Tetragonal PbSrNb2O6 from first principles

PbSrNb2O6 was modelled from BaSrSn2O6 (I-42m; itself made from SrTiO3 by substitution) by replacing Ba by Pb, then replacing Sn by Nb.

How was it computed?
The geometry is from PBE (420 eV cutoff) under symmetry constraints. Values from the machine-learned potential MACE-MPA-0 and r2SCAN follow a separate relaxation.

Computing times, on virtual CPUs of a shared Intel Xeon (Granite Rapids) server
Method | k-points | One run
PBE | 8×8×8 | 28 s on 1 CPU
r2SCAN | 8×8×8 | 58 s on 1 CPU
MACE-MPA-0 | n/a | under 1 s on 1 CPU
One run is the wall time to compute the 10-atom cell from scratch, at fixed geometry with those k-points, plus any analysis of its bands, orbitals and charges, which differs between methods.

The density of states is a broadened average over interpolated bands, and can be 20% or more from the value at the Fermi level itself.

Where are the atoms?
The crystal is tetragonal (I-42m). Its primitive cell in extended XYZ format, in Å:
10
Lattice="-2.8711 2.8711 4.0845 2.8711 -2.8711 4.0845 2.8711 2.8711 -4.0845" pbc="T T T"
O 1.586 1.586 2.038
O 1.285 -1.285 2.047
O -1.285 1.285 2.047
O 1.285 1.285 6.123
O 0 2.871 0
O 2.871 0 0
Sr 0 0 4.085
Nb 0 2.871 2.042
Nb 2.871 0 2.042
Pb 0 0 0

What does the calculation predict?
Property | Method and value
Formation energy (eV/atom) | PBE gives −2.403, MACE-MPA-0 gives −2.497, r2SCAN gives −2.638
Volume per atom (Å³) | PBE gives 13.47, MACE-MPA-0 gives 13.72, r2SCAN gives 13.21
Density of states at E_F (states/eV per atom) | PBE gives 0.33, r2SCAN gives 0.32
Highest phonon at Γ (cm⁻¹) | PBE gives 695, MACE-MPA-0 gives 596

It has no band gap in PBE, and the states at the Fermi level are mainly Nb d.

What is known of its stability?
At 0 K, PBE finds a vibration that is very soft or unstable.